Relaxed structures: GeSe

In a sheet of GeSe, a fraction x of the Se atoms was replaced by S. Every composition used one cell of 8 atoms with 4 of these sites, and the atoms and the in-plane lattice relaxed.

A sheet of Ge4Se3S, relaxed in LDA (GPAW):
8
Lattice="3.9914 3.871 0 -3.9914 3.871 0 0 0 15.5884" pbc="T T F"
Se -1.865 2.911 6.504
Se 2.127 2.896 6.504
Ge 0.333 0.968 6.615
Ge 0.342 4.839 6.659
S 0.075 0.968 8.96
Ge -1.596 2.815 8.984
Ge 2.396 2.991 8.984
Se 0.168 4.839 9.145

A sheet of Ge2SeS, relaxed in LDA (GPAW):
8
Lattice="3.9712 3.8236 0 -3.9787 3.8323 0 0 0 15.555" pbc="T T F"
Se -1.833 2.888 6.447
Ge 0.373 1.029 6.58
S 2.056 2.866 6.634
Ge 0.38 4.7 6.62
S 0.07 0.954 8.921
Ge -1.606 2.788 8.935
Ge 2.359 2.94 8.975
Se 0.152 4.8 9.108

A sheet of Ge4SeS3, relaxed in LDA (GPAW):
8
Lattice="3.9593 3.7734 0 -3.9593 3.7734 0 0 0 15.5216" pbc="T T F"
Se -1.836 2.83 6.454
Ge 0.363 1.009 6.591
S 2.049 2.83 6.646
Ge 0.363 4.651 6.591
S 0.096 0.936 8.937
Ge -1.554 2.83 8.944
S 0.096 4.725 8.937
Ge 2.388 2.83 8.985

A sheet of GeS, relaxed in LDA (GPAW):
8
Lattice="3.9229 3.7248 0 -3.9229 3.7248 0 0 0 15.4882" pbc="T T F"
Ge 0.391 0.931 6.544
Ge 0.391 4.656 6.544
S -1.865 2.794 6.597
S 2.058 2.794 6.597
S 0.096 0.931 8.891
Ge -1.571 2.794 8.944
Ge 2.352 2.794 8.944
S 0.096 4.656 8.891
